Relaxed structures from a DFT study of Al on Hf's site in HfO2 (P21/c)

They can include metastable forms and reference structures, such as a clean host or a free molecule. Learned potentials proposed many of the starting structures, and made any amorphous part.

A periodic cell (24 Hf and 48 O atoms), relaxed in r2SCAN:
72
Lattice="5.9776 -5.1817 -5.2301 5.9776 5.1817 -5.2301 3.3847 0 10.4407" pbc="T T T"
O 8.475 0.864 -7.035
Hf 10.197 -0.216 -6.762
Hf 7.304 -2.808 -6.317
Hf 7.304 2.374 -6.317
O 9.027 -1.729 -6.045
O 10.847 1.255 -5.352
O 6.222 -1.255 -5.114
O 11.336 -1.255 -5.121
O 6.222 3.927 -5.114
O 8.041 -3.453 -4.422
O 8.041 1.728 -4.422
Hf 9.765 -2.374 -4.15
Hf 9.764 2.808 -4.15
Hf 6.872 0.216 -3.705
Hf 11.985 0.216 -3.711
O 8.594 -0.864 -3.432
O 5.301 -3.846 -2.735
O 5.301 1.336 -2.735
O 10.414 1.336 -2.741
O 5.79 -1.336 -2.502
O 10.903 -1.336 -2.508
O 5.79 3.846 -2.502
O 7.611 -4.318 -1.811
O 2.497 0.864 -1.804
O 7.611 0.864 -1.811
O 12.724 0.864 -1.817
Hf 4.219 -0.216 -1.532
Hf 9.332 -0.216 -1.538
Hf 14.446 -0.216 -1.545
Hf 6.44 -2.808 -1.093
Hf 6.44 2.374 -1.093
O 3.05 -1.729 -0.814
O 8.163 -1.728 -0.821
O 8.163 3.453 -0.821
O 4.869 1.255 -0.122
O 9.982 1.255 -0.129
O 5.358 -1.255 0.109
O 10.471 -1.255 0.103
O 7.177 -3.453 0.801
O 7.177 1.728 0.802
O 12.29 1.728 0.795
Hf 8.9 -2.374 1.074
Hf 8.9 2.808 1.074
Hf 0.894 0.216 1.525
Hf 6.008 0.216 1.519
Hf 11.121 0.216 1.512
O 2.616 -0.864 1.798
O 7.729 -0.864 1.791
O 12.843 -0.864 1.785
O 7.729 4.318 1.791
O 9.55 -3.846 2.482
O 4.437 1.336 2.489
O 9.55 1.336 2.482
O 4.926 -1.336 2.722
O 10.039 -1.336 2.715
O 10.039 3.846 2.715
O 6.746 0.864 3.413
Hf 3.355 -0.216 3.692
Hf 8.468 -0.216 3.685
Hf 5.575 -2.808 4.131
Hf 5.575 2.374 4.131
O 7.299 -1.728 4.403
O 7.299 3.453 4.403
O 9.118 -3.927 5.095
O 4.005 1.255 5.101
O 9.118 1.255 5.095
O 4.493 -1.255 5.333
O 6.313 1.728 6.025
Hf 8.036 -2.374 6.297
Hf 8.036 2.808 6.297
Hf 5.143 0.216 6.742
O 6.865 -0.864 7.015

A periodic cell (1 Al, 23 Hf and 48 O atoms, charge -1), relaxed in r2SCAN:
72
Lattice="5.9776 -5.1817 -5.2301 5.9776 5.1817 -5.2301 3.3847 0 10.4407" pbc="T T T"
O 8.493 0.898 -7.037
Hf 10.216 -0.229 -6.769
Hf 7.284 -2.854 -6.308
Hf 7.31 2.4 -6.31
O 8.998 -1.732 -6.015
O 10.857 1.254 -5.393
O 11.303 -1.277 -5.107
O 6.212 -1.21 -5.109
O 6.231 4.097 -5.036
O 7.942 -3.556 -4.413
O 8.045 1.722 -4.425
Hf 9.671 -2.43 -4.151
Hf 9.747 2.838 -4.139
Hf 6.864 0.231 -3.705
Hf 11.969 0.203 -3.721
O 8.564 -0.889 -3.416
O 5.398 -3.935 -2.824
O 10.394 1.333 -2.761
O 5.309 1.342 -2.738
O 5.792 -1.364 -2.497
O 10.886 -1.341 -2.5
O 5.826 3.85 -2.48
O 7.637 -4.34 -1.827
O 2.518 0.869 -1.828
O 7.613 0.868 -1.81
O 12.698 0.874 -1.842
Hf 4.226 -0.229 -1.54
Hf 9.332 -0.22 -1.536
Hf 14.461 -0.167 -1.522
Hf 6.458 -2.85 -1.133
Hf 6.435 2.379 -1.085
O 3.046 -1.711 -0.797
O 8.164 -1.734 -0.82
O 8.159 3.457 -0.795
O 4.865 1.248 -0.127
O 9.982 1.254 -0.129
O 5.358 -1.258 0.112
O 10.47 -1.251 0.114
O 7.188 -3.482 0.78
O 7.186 1.714 0.8
O 12.295 1.711 0.79
Hf 8.9 -2.381 1.072
Hf 8.893 2.823 1.092
Hf 6.005 0.218 1.509
Hf 11.116 0.221 1.525
Al 1.03 0.145 1.71
O 2.588 -0.883 1.827
O 7.719 -0.882 1.804
O 12.817 -0.888 1.824
O 7.71 4.307 1.807
O 9.586 -3.867 2.422
O 4.439 1.322 2.478
O 9.556 1.337 2.486
O 4.923 -1.338 2.727
O 10.02 -1.341 2.726
O 10.034 3.851 2.736
O 6.763 0.897 3.39
Hf 3.363 -0.222 3.697
Hf 8.464 -0.215 3.698
Hf 5.579 -2.808 4.138
Hf 5.6 2.387 4.131
O 7.244 -1.665 4.424
O 7.313 3.496 4.426
O 8.966 -3.754 4.903
O 4.035 1.265 5.077
O 9.123 1.31 5.089
O 4.486 -1.256 5.35
O 6.357 1.732 6.007
Hf 8.084 -2.431 6.284
Hf 8.09 2.88 6.303
Hf 5.194 0.223 6.72
O 6.878 -0.896 7.026

A periodic cell (1 Al, 23 Hf and 48 O atoms, charge +1), relaxed in r2SCAN:
72
Lattice="5.9776 -5.1817 -5.2301 5.9776 5.1817 -5.2301 3.3847 0 10.4407" pbc="T T T"
O 8.453 0.853 -7.009
Hf 10.199 -0.168 -6.762
Hf 7.32 2.384 -6.293
O 9.027 -1.781 -5.918
O 10.867 1.272 -5.336
O 6.246 -1.233 -5.132
O 11.395 -1.211 -5.103
O 6.181 4.026 -5.022
O 7.008 -3.837 -4.623
O 8.07 1.709 -4.419
Hf 4.669 -2.35 -4.077
Hf 9.973 -2.268 -4.118
Hf 9.774 2.828 -4.146
Hf 6.894 0.209 -3.717
Hf 12.047 0.281 -3.694
O 8.602 -0.953 -3.416
O 5.2 -3.885 -2.706
O 5.335 1.331 -2.73
O 10.466 1.35 -2.73
O 5.804 -1.334 -2.504
O 10.971 -1.296 -2.505
O 5.82 3.845 -2.47
O 7.597 -4.315 -1.975
O 2.528 0.917 -1.803
O 7.656 0.869 -1.831
O 12.823 0.938 -1.824
Hf 4.222 -0.202 -1.517
Hf 9.354 -0.216 -1.534
Hf 6.444 -2.843 -1.157
Hf 6.486 2.347 -1.101
O 3.055 -1.719 -0.806
O 8.165 -1.72 -0.841
O 8.162 3.485 -0.811
O 4.861 1.295 -0.109
O 10.002 1.266 -0.131
O 5.365 -1.237 0.104
O 10.481 -1.244 0.091
O 7.239 -3.496 0.713
O 7.197 1.711 0.783
O 12.326 1.714 0.796
Hf 8.901 -2.36 1.033
Hf 8.918 2.806 1.073
Hf 6.02 0.205 1.514
Hf 11.13 0.236 1.506
O 2.589 -0.878 1.788
O 7.712 -0.896 1.812
Al 0.915 -0.149 1.788
O 7.738 4.289 1.83
O 12.799 -0.927 1.861
O 9.584 -3.824 2.439
O 9.562 1.348 2.479
O 4.436 1.376 2.465
O 4.912 -1.304 2.727
O 10.032 -1.295 2.679
O 10.056 3.851 2.744
O 6.754 0.884 3.397
Hf 3.345 -0.199 3.669
Hf 8.463 -0.196 3.698
Hf 8.486 4.909 3.685
Hf 10.715 -2.716 3.976
Hf 5.6 -2.781 4.149
Hf 5.589 2.367 4.14
O 7.3 3.467 4.428
O 7.301 -1.684 4.455
O 9.117 -3.779 5.008
O 4.014 1.257 5.069
O 9.126 1.284 5.102
O 4.504 -1.255 5.348
O 6.329 1.711 6.007
Hf 8.048 2.821 6.316
Hf 5.155 0.221 6.731
O 6.865 -0.865 7.053

A periodic cell (1 Al, 23 Hf and 48 O atoms, atomic moments summing to 0.8 μB), relaxed in r2SCAN:
72
Lattice="5.9776 -5.1817 -5.2301 5.9776 5.1817 -5.2301 3.3847 0 10.4407" pbc="T T T"
O 8.5 0.911 -7.035
Hf 10.22 -0.22 -6.769
Hf 7.273 -2.833 -6.324
Hf 7.31 2.411 -6.311
O 8.993 -1.726 -6.003
O 10.858 1.264 -5.392
O 11.306 -1.273 -5.112
O 6.216 -1.209 -5.109
O 6.233 4.116 -5.026
O 7.951 -3.595 -4.409
O 8.054 1.724 -4.422
Hf 9.701 -2.423 -4.147
Hf 9.764 2.834 -4.143
Hf 6.858 0.234 -3.706
Hf 11.974 0.206 -3.722
O 8.552 -0.906 -3.418
O 5.397 -3.936 -2.827
O 10.398 1.33 -2.763
O 5.31 1.349 -2.734
O 5.793 -1.356 -2.501
O 10.885 -1.338 -2.507
O 5.84 3.863 -2.483
O 7.638 -4.334 -1.841
O 2.524 0.886 -1.819
O 7.619 0.876 -1.814
O 12.708 0.889 -1.85
Hf 4.235 -0.222 -1.537
Hf 9.338 -0.213 -1.535
Hf 14.465 -0.16 -1.52
Hf 6.456 -2.839 -1.138
Hf 6.435 2.385 -1.087
O 3.042 -1.694 -0.789
O 8.162 -1.726 -0.825
O 8.156 3.473 -0.798
O 4.863 1.255 -0.122
O 9.983 1.263 -0.131
O 5.365 -1.256 0.109
O 10.472 -1.246 0.111
O 7.198 -3.488 0.765
O 7.193 1.713 0.792
O 12.302 1.706 0.785
Hf 8.906 -2.38 1.067
Hf 8.901 2.822 1.094
Hf 6.01 0.218 1.509
Hf 11.115 0.224 1.523
Al 0.995 0.103 1.726
O 2.573 -0.888 1.828
O 7.718 -0.885 1.805
O 12.811 -0.895 1.834
O 7.71 4.304 1.808
O 9.588 -3.862 2.422
O 4.44 1.32 2.479
O 9.56 1.34 2.485
O 4.92 -1.332 2.721
O 10.021 -1.332 2.724
O 10.035 3.86 2.741
O 6.77 0.908 3.388
Hf 3.374 -0.21 3.7
Hf 8.47 -0.202 3.699
Hf 5.578 -2.802 4.136
Hf 5.601 2.395 4.132
O 7.241 -1.65 4.43
O 7.312 3.507 4.43
O 8.973 -3.733 4.902
O 4.039 1.272 5.076
O 9.13 1.321 5.091
O 4.487 -1.253 5.348
O 6.363 1.727 6.008
Hf 8.082 -2.426 6.288
Hf 8.092 2.884 6.304
Hf 5.186 0.223 6.721
O 6.869 -0.896 7.036

A periodic cell (1 Al, 47 Hf and 96 O atoms, charge -1), relaxed in r2SCAN:
144
Lattice="-4.249 10.3634 -5.2171 -4.249 -10.3634 -5.2171 -6.8419 0 10.4537" pbc="T T T"
Al -7.466 0.139 -8.723
O -9.068 1.249 -8.036
O -8.638 -1.33 -7.696
O -6.852 -4.291 -7.03
O -6.846 0.836 -7.031
Hf -10.217 -0.214 -6.77
Hf -8.029 -2.802 -6.3
Hf -8.011 2.337 -6.347
O -6.312 -1.725 -5.995
O -6.313 3.452 -6.028
O -4.649 -8.939 -5.52
O -9.593 1.268 -5.369
O -4.495 -3.916 -5.329
O -4.488 1.263 -5.335
O -4.483 6.478 -5.335
O -9.117 -1.25 -5.092
O -7.288 -3.465 -4.398
O -7.289 1.714 -4.423
O -7.27 6.919 -4.402
Hf -5.532 -7.612 -4.146
Hf -10.686 -2.378 -4.132
Hf -5.573 -2.376 -4.119
Hf -5.58 2.81 -4.132
Hf -5.516 8.059 -4.125
Hf -8.448 -4.977 -3.682
Hf -3.365 -4.965 -3.69
Hf -8.463 0.221 -3.693
Hf -3.353 0.221 -3.689
Hf -8.459 5.418 -3.694
Hf -3.356 5.413 -3.688
O -6.747 -6.072 -3.397
O -11.861 -0.886 -3.4
O -6.753 -0.87 -3.4
O -6.755 4.311 -3.41
O -10.034 -3.851 -2.716
O -4.918 -3.853 -2.714
O -10.033 1.335 -2.732
O -4.941 1.338 -2.728
O -4.923 6.529 -2.723
O -4.442 -6.544 -2.487
O -9.55 -1.338 -2.481
O -4.441 -1.335 -2.479
O -9.559 3.849 -2.475
O -4.447 3.854 -2.487
O -7.721 -4.312 -1.79
O -2.608 -4.308 -1.795
O -12.828 0.869 -1.813
O -7.732 0.875 -1.796
O -2.64 0.872 -1.813
O -7.724 6.055 -1.798
Hf -6 -5.408 -1.524
Hf -11.122 -0.221 -1.516
Hf -6.01 -0.214 -1.514
Hf -6.008 4.972 -1.519
Hf -8.905 -2.814 -1.07
Hf -3.761 -2.799 -1.061
Hf -8.914 2.379 -1.068
Hf -3.786 2.382 -1.077
Hf -8.895 7.554 -1.072
O -7.19 -6.888 -0.786
O -12.288 -1.715 -0.782
O -7.187 -1.72 -0.789
O -2.043 -1.702 -0.793
O -7.197 3.471 -0.793
O -2.121 3.517 -0.789
O -7.174 8.649 -0.802
O -10.47 -3.928 -0.101
O -5.345 -3.917 -0.109
O -10.481 1.248 -0.107
O -5.366 1.262 -0.112
O -10.469 6.429 -0.102
O -5.348 6.44 -0.113
O -9.987 -6.438 0.132
O -4.87 -6.43 0.123
O -9.984 -1.257 0.137
O -4.872 -1.25 0.129
O -10.021 3.903 0.144
O -4.889 3.928 0.127
O -8.142 -8.654 0.796
O -13.27 -3.455 0.822
O -8.155 -3.47 0.822
O -13.377 1.607 0.841
O -8.161 1.718 0.814
O -3.05 1.719 0.804
O -8.157 6.892 0.811
Hf -6.432 -7.546 1.085
Hf -6.438 -2.377 1.098
Hf -11.576 -2.347 1.119
Hf -11.655 2.746 1.104
Hf -6.447 2.813 1.094
Hf -9.342 -4.969 1.546
Hf -9.336 0.218 1.536
Hf -4.216 0.223 1.53
Hf -9.355 5.388 1.538
O -7.627 -6.07 1.835
O -7.617 -0.872 1.817
O -2.508 -0.877 1.818
O -12.753 4.291 1.839
O -7.631 4.31 1.821
O -12.758 -0.884 1.853
O -10.9 -3.842 2.51
O -5.79 -3.85 2.506
O -10.903 1.322 2.506
O -5.784 1.333 2.495
O -10.911 6.517 2.508
O -10.436 -6.526 2.746
O -10.414 -1.335 2.746
O -5.307 -1.333 2.742
O -10.438 3.84 2.747
O -5.314 3.847 2.738
O -10.419 9.031 2.757
O -8.595 -4.322 3.439
O -8.589 0.875 3.425
O -3.448 0.891 3.401
O -8.603 6.071 3.428
Hf -11.991 -5.405 3.723
Hf -6.886 -5.423 3.727
Hf -11.983 -0.227 3.717
Hf -6.875 -0.22 3.706
Hf -11.982 4.971 3.717
Hf -6.882 4.976 3.706
Hf -9.77 2.378 4.145
Hf -4.644 2.372 4.134
Hf -9.8 -8.045 4.166
Hf -9.769 -2.813 4.154
Hf -9.764 7.589 4.164
O -8.05 -1.723 4.431
O -8.054 3.469 4.427
O -8.084 -6.922 4.461
O -6.209 1.257 5.09
O -10.855 -6.411 5.359
O -10.842 -1.259 5.364
O -5.74 -1.262 5.351
O -10.856 3.945 5.357
O -10.831 9.275 5.427
O -9.021 -3.468 6.044
O -9.021 1.724 6.035
Hf -7.312 -2.365 6.331
Hf -7.304 2.812 6.317
Hf -5.072 0.215 6.74
O -8.482 -0.867 7.043
O -8.487 4.311 7.041
O -6.628 1.315 7.668
Hf -7.723 -0.172 8.957

A periodic cell (48 Hf and 96 O atoms), relaxed in r2SCAN:
144
Lattice="-4.249 10.3634 -5.2171 -4.249 -10.3634 -5.2171 -6.8419 0 10.4537" pbc="T T T"
Hf -7.604 0.218 -8.91
O -8.69 -1.334 -7.704
O -6.857 -4.307 -7.023
O -6.857 0.875 -7.023
Hf -10.257 -0.218 -6.734
Hf -8.035 -2.809 -6.299
Hf -8.035 2.373 -6.299
O -6.323 -1.715 -6.016
O -6.323 3.466 -6.016
O -4.489 -9.107 -5.335
O -4.489 -3.925 -5.335
O -9.602 1.257 -5.329
O -4.489 1.257 -5.335
O -4.489 6.439 -5.335
O -9.123 -1.257 -5.093
O -7.289 -3.466 -4.411
O -7.288 1.716 -4.411
O -7.289 6.897 -4.411
Hf -5.575 -7.555 -4.129
Hf -10.689 -2.373 -4.122
Hf -5.575 -2.373 -4.129
Hf -5.575 2.808 -4.129
Hf -5.575 7.99 -4.129
Hf -8.468 -4.964 -3.687
Hf -3.355 -4.963 -3.693
Hf -8.468 0.218 -3.687
Hf -3.354 0.218 -3.693
Hf -8.468 5.4 -3.687
Hf -3.355 5.4 -3.693
O -6.754 -6.056 -3.405
O -11.867 -0.874 -3.398
O -6.754 -0.874 -3.405
O -6.754 4.308 -3.405
O -4.921 -9.03 -2.723
O -10.035 -3.848 -2.717
O -4.921 -3.848 -2.723
O -10.035 1.334 -2.717
O -4.921 1.334 -2.723
O -4.921 6.516 -2.723
O -4.441 -6.516 -2.487
O -9.554 -1.334 -2.481
O -4.441 -1.334 -2.487
O -9.555 3.848 -2.481
O -4.441 3.847 -2.487
O -7.722 -4.308 -1.799
O -2.608 -4.307 -1.806
O -12.835 0.874 -1.792
O -7.722 0.874 -1.799
O -2.608 0.875 -1.806
O -7.722 6.056 -1.799
Hf -6.008 -5.4 -1.517
Hf -11.121 -0.218 -1.511
Hf -6.008 -0.218 -1.517
Hf -6.008 4.963 -1.517
Hf -8.9 -2.809 -1.075
Hf -3.786 -2.809 -1.082
Hf -8.9 2.373 -1.075
Hf -3.786 2.373 -1.082
Hf -8.9 7.555 -1.075
O -7.188 -6.897 -0.792
O -12.3 -1.716 -0.786
O -7.188 -1.715 -0.792
O -2.074 -1.715 -0.799
O -7.188 3.467 -0.792
O -2.074 3.466 -0.799
O -7.188 8.648 -0.792
O -10.467 -3.925 -0.105
O -5.353 -3.925 -0.112
O -10.467 1.257 -0.105
O -5.353 1.257 -0.112
O -10.467 6.439 -0.105
O -5.353 6.439 -0.112
O -9.987 -6.439 0.132
O -4.873 -6.439 0.124
O -9.987 -1.257 0.132
O -4.873 -1.257 0.124
O -9.987 3.925 0.132
O -4.873 3.925 0.124
O -8.152 -8.648 0.812
O -13.266 -3.467 0.819
O -8.152 -3.467 0.812
O -13.266 1.715 0.819
O -8.152 1.715 0.812
O -3.039 1.716 0.806
O -8.152 6.897 0.812
Hf -6.44 -7.555 1.095
Hf -11.554 -2.373 1.101
Hf -6.44 -2.373 1.095
Hf -11.554 2.809 1.101
Hf -6.44 2.809 1.095
Hf -9.332 -4.963 1.537
Hf -9.332 0.218 1.537
Hf -4.219 0.218 1.53
Hf -9.332 5.4 1.537
O -7.618 -6.056 1.819
O -12.732 -0.875 1.826
O -7.618 -0.874 1.819
O -2.505 -0.874 1.812
O -12.732 4.307 1.826
O -7.618 4.307 1.819
O -10.899 -3.847 2.507
O -5.786 -3.848 2.5
O -10.899 1.334 2.507
O -5.785 1.334 2.5
O -10.899 6.516 2.507
O -10.419 -6.516 2.742
O -10.419 -1.334 2.743
O -5.306 -1.334 2.736
O -10.419 3.848 2.743
O -5.306 3.848 2.736
O -10.419 9.03 2.743
O -8.586 -4.308 3.425
O -8.586 0.874 3.425
O -3.473 0.874 3.418
O -8.586 6.056 3.425
Hf -11.985 -5.4 3.713
Hf -6.872 -5.4 3.707
Hf -11.985 -0.218 3.713
Hf -6.872 -0.218 3.707
Hf -11.985 4.963 3.713
Hf -6.872 4.964 3.707
Hf -9.765 -7.99 4.148
Hf -9.765 -2.808 4.148
Hf -9.765 2.373 4.148
Hf -4.651 2.373 4.142
Hf -9.765 7.555 4.148
O -8.051 -6.897 4.431
O -8.052 -1.716 4.431
O -8.051 3.466 4.431
O -6.218 1.257 5.112
O -5.738 -1.257 5.349
O -10.851 -6.439 5.355
O -10.851 -1.257 5.355
O -10.851 3.925 5.355
O -10.851 9.107 5.355
O -9.017 -3.466 6.036
O -9.017 1.715 6.036
Hf -7.305 -2.373 6.318
Hf -7.305 2.809 6.318
Hf -5.083 0.218 6.754
O -8.483 -0.875 7.043
O -8.483 4.307 7.043
O -6.65 1.334 7.724
Hf -7.736 -0.218 8.93

A periodic cell (1 Al, 47 Hf and 96 O atoms, charge +1), relaxed in r2SCAN:
144
Lattice="-4.249 10.3634 -5.2171 -4.249 -10.3634 -5.2171 -6.8419 0 10.4537" pbc="T T T"
Al -7.587 -0.163 -8.652
O -8.653 -1.339 -7.694
O -6.893 0.846 -7.175
O -6.862 -4.315 -7.016
Hf -10.26 -0.184 -6.746
Hf -8.038 2.321 -6.351
Hf -8.034 -2.824 -6.28
O -6.325 -1.706 -6.013
O -6.318 3.435 -6.03
O -4.473 -8.98 -5.405
O -4.488 -3.927 -5.334
O -4.491 1.244 -5.349
O -9.605 1.255 -5.314
O -4.488 6.44 -5.331
O -9.112 -1.258 -5.099
O -7.264 1.667 -4.465
O -7.282 -3.471 -4.405
O -7.288 6.877 -4.423
Hf -5.567 -7.55 -4.063
Hf -10.674 -2.358 -4.127
Hf -5.566 -2.378 -4.127
Hf -5.58 2.791 -4.141
Hf -5.579 7.994 -4.122
Hf -8.468 -4.965 -3.682
Hf -3.345 -4.987 -3.701
Hf -8.458 0.206 -3.694
Hf -3.348 0.202 -3.693
Hf -8.464 5.385 -3.689
Hf -3.364 5.392 -3.689
O -6.754 -6.059 -3.39
O -11.862 -0.863 -3.394
O -6.742 -0.884 -3.399
O -6.756 4.285 -3.407
O -5.023 -9.058 -2.7
O -4.908 -3.864 -2.726
O -10.03 -3.843 -2.716
O -10.021 1.329 -2.713
O -4.891 1.321 -2.726
O -4.925 6.518 -2.716
O -4.433 -6.528 -2.487
O -9.549 -1.33 -2.481
O -4.424 -1.347 -2.487
O -9.564 3.839 -2.471
O -4.434 3.841 -2.487
O -7.722 -4.311 -1.79
O -2.595 -4.333 -1.819
O -12.823 0.913 -1.794
O -7.701 0.877 -1.811
O -2.559 0.871 -1.794
O -7.722 6.045 -1.8
Hf -6.008 -5.404 -1.506
Hf -11.124 -0.21 -1.514
Hf -5.99 -0.226 -1.518
Hf -6.001 4.958 -1.521
Hf -8.895 -2.802 -1.078
Hf -3.788 -2.834 -1.086
Hf -8.872 2.358 -1.097
Hf -3.763 2.371 -1.074
Hf -8.883 7.559 -1.085
O -7.191 -6.9 -0.785
O -2.058 -1.758 -0.815
O -12.301 -1.71 -0.788
O -7.179 -1.715 -0.791
O -7.178 3.457 -0.798
O -2.05 3.456 -0.781
O -7.178 8.643 -0.795
O -12.298 3.403 -0.683
O -10.465 -3.914 -0.107
O -5.357 -3.931 -0.11
O -10.494 1.286 -0.095
O -5.345 1.254 -0.116
O -10.459 6.437 -0.108
O -5.353 6.432 -0.105
O -9.99 -6.429 0.12
O -4.87 -6.447 0.122
O -4.86 -1.266 0.119
O -9.988 -1.239 0.126
O -4.862 3.921 0.123
O -9.94 3.956 0.141
O -14.29 1.321 0.63
O -8.16 -8.645 0.812
O -13.274 -3.463 0.829
O -8.149 -3.46 0.817
O -8.171 1.729 0.812
O -3.027 1.709 0.812
O -8.145 6.929 0.814
Hf -6.431 -7.564 1.09
Hf -11.563 -2.359 1.098
Hf -6.431 -2.375 1.092
Hf -6.433 2.808 1.09
Hf -11.359 2.896 1.132
Hf -9.331 -4.943 1.52
Hf -9.327 0.209 1.534
Hf -4.218 0.215 1.528
Hf -9.286 5.453 1.55
O -12.763 -0.88 1.806
O -7.62 -0.872 1.812
O -2.52 -0.9 1.824
O -12.741 4.194 1.84
O -7.6 4.325 1.815
O -7.643 -6.087 1.852
O -5.799 -3.868 2.504
O -10.894 -3.836 2.506
O -5.798 1.332 2.491
O -10.919 1.365 2.488
O -10.898 6.508 2.508
O -10.422 -6.486 2.7
O -10.444 -1.314 2.739
O -5.312 -1.344 2.732
O -5.301 3.847 2.732
O -10.37 3.872 2.737
O -10.409 9.021 2.757
O -8.596 -4.33 3.434
O -8.604 0.861 3.424
O -3.502 0.858 3.427
O -8.574 6.081 3.432
Hf -12.001 -5.392 3.719
Hf -6.877 -5.393 3.698
Hf -12.01 -0.212 3.694
Hf -6.872 -0.221 3.701
Hf -11.99 4.95 3.724
Hf -6.857 4.975 3.705
Hf -9.752 -7.91 4.004
Hf -9.771 -2.805 4.147
Hf -4.654 2.373 4.137
Hf -9.76 2.364 4.158
Hf -9.759 7.561 4.174
O -8.052 -1.727 4.424
O -8.053 3.468 4.419
O -6.223 1.257 5.099
O -10.824 -6.433 5.334
O -5.738 -1.256 5.347
O -10.853 3.919 5.346
O -10.84 -1.267 5.355
O -10.891 9.193 5.433
O -9.002 -3.501 6.025
O -9.02 1.706 6.027
Hf -7.295 -2.393 6.305
Hf -7.318 2.814 6.29
Hf -5.076 0.214 6.739
O -8.475 -0.903 7.05
O -8.488 4.304 7.043
O -6.637 1.347 7.694
Hf -7.734 -0.29 8.919

A periodic cell (1 Al, 23 Hf and 48 O atoms, charge +1), relaxed in r2SCAN:
72
Lattice="5.9776 -5.1817 -5.2301 5.9776 5.1817 -5.2301 3.3847 0 10.4407" pbc="T T T"
O 8.586 0.999 -7.037
Hf 10.264 -0.228 -6.723
Hf 7.314 -2.787 -6.293
Hf 7.324 2.428 -6.283
O 9.012 -1.676 -5.977
O 10.87 1.313 -5.3
O 11.314 -1.283 -5.064
O 6.231 -1.215 -5.087
O 6.259 4.067 -5.03
O 8.004 -3.506 -4.386
O 8.034 1.78 -4.362
Hf 9.705 -2.407 -4.114
Hf 4.712 2.879 -4.08
Hf 9.668 2.915 -4.044
Hf 11.906 0.143 -3.672
Hf 6.878 0.247 -3.684
O 8.583 -0.869 -3.381
O 5.706 -3.933 -2.748
O 5.31 1.309 -2.718
O 10.391 1.357 -2.712
O 5.755 -1.325 -2.488
O 10.911 -1.301 -2.463
O 5.748 3.778 -2.409
O 12.795 1.015 -1.965
O 2.531 0.922 -1.805
O 7.603 0.851 -1.778
Hf 4.204 -0.169 -1.512
Hf 9.322 -0.19 -1.503
Hf 14.465 -0.162 -1.534
Hf 6.345 -2.677 -1.085
Hf 6.446 2.373 -1.062
O 8.159 -1.742 -0.785
O 8.21 3.396 -0.787
O 7.507 -4.382 -0.736
O 3.02 -1.615 -0.675
O 4.873 1.254 -0.076
O 10.034 1.268 -0.094
O 10.499 -1.227 0.144
O 5.372 -1.267 0.163
O 7.417 -3.718 0.612
O 7.21 1.687 0.834
O 12.387 1.68 0.752
Hf 9.036 -2.308 1.098
Hf 8.899 2.812 1.12
Al 0.947 0.239 1.321
Hf 6.016 0.239 1.559
Hf 11.175 0.269 1.561
O 7.691 -0.972 1.845
O 7.685 4.272 1.842
O 12.848 -0.852 1.866
O 2.449 -0.685 1.991
O 9.601 -3.806 2.469
O 9.589 1.349 2.515
O 4.426 1.346 2.55
O 10.065 -1.286 2.747
O 4.877 -1.306 2.769
O 10.035 3.885 2.762
O 6.79 0.907 3.409
Hf 8.49 -0.194 3.723
Hf 3.399 -0.227 3.81
Hf 5.6 -2.795 4.153
Hf 5.644 2.401 4.165
O 7.285 -1.65 4.48
O 7.314 3.554 4.473
O 9.101 -3.847 5.041
O 4.088 1.288 5.128
O 9.153 1.316 5.106
O 4.505 -1.237 5.373
O 6.388 1.74 6.036
Hf 8.102 -2.395 6.296
Hf 5.202 0.243 6.761
O 6.847 -0.925 7.085

A periodic cell (1 Al, 23 Hf and 48 O atoms, charge +1), relaxed in r2SCAN:
72
Lattice="5.9776 -5.1817 -5.2301 5.9776 5.1817 -5.2301 3.3847 0 10.4407" pbc="T T T"
O 8.55 0.824 -7.083
Hf 10.303 -0.249 -6.823
Hf 7.415 2.246 -6.405
Hf 7.372 -2.809 -6.307
O 9.046 -1.742 -6.055
O 10.838 1.252 -5.391
O 11.337 -1.268 -5.161
O 6.189 -1.262 -5.1
O 6.105 5.056 -4.978
O 7.955 -3.442 -4.38
O 8.018 1.741 -4.45
Hf 9.732 -2.408 -4.151
Hf 9.707 2.858 -4.125
Hf 11.916 0.227 -3.773
Hf 6.869 0.207 -3.702
O 8.593 -0.863 -3.447
O 5.43 -3.883 -2.783
O 10.375 1.345 -2.772
O 5.274 1.287 -2.735
O 5.832 3.782 -2.57
O 5.771 -1.339 -2.477
O 10.908 -1.348 -2.528
O 12.652 0.84 -1.862
O 2.505 0.864 -1.812
O 7.607 0.854 -1.832
O 7.656 -4.305 -1.743
Hf 14.344 -0.215 -1.698
Hf 9.331 -0.225 -1.558
Hf 4.219 -0.217 -1.505
Hf 6.44 -2.8 -1.085
Hf 6.447 2.363 -1.108
O 3.018 -1.721 -0.806
O 8.16 -1.714 -0.804
O 8.184 3.41 -0.825
O 9.981 1.229 -0.144
O 4.863 1.253 -0.114
O 5.333 -1.259 0.132
O 10.494 -1.287 0.082
O 7.17 -3.459 0.812
O 7.182 1.691 0.799
O 12.286 1.697 0.798
Hf 8.894 -2.389 1.07
Hf 8.891 2.753 1.069
Hf 6.003 0.202 1.528
Hf 11.122 0.164 1.474
O 7.69 4.293 1.724
O 7.723 -0.89 1.819
O 12.823 -0.922 1.798
O 2.569 -0.816 1.816
Al 1.131 0.354 1.814
O 9.543 -3.877 2.465
O 4.45 1.333 2.502
O 9.582 1.269 2.458
O 10.045 -1.365 2.718
O 4.91 -1.334 2.745
O 10 3.79 2.787
O 6.757 0.848 3.434
Hf 3.368 -0.236 3.728
Hf 8.467 -0.243 3.687
Hf 5.562 -2.815 4.133
Hf 5.58 2.365 4.117
O 7.323 -1.79 4.415
O 7.417 3.409 4.433
O 8.983 -3.943 4.992
O 4.042 1.241 5.103
O 9.155 1.332 5.079
O 4.492 -1.286 5.372
O 6.308 1.704 6.051
Hf 7.963 2.75 6.34
Hf 8.017 -2.384 6.361
Hf 5.126 0.185 6.763
O 6.834 -0.905 7.046
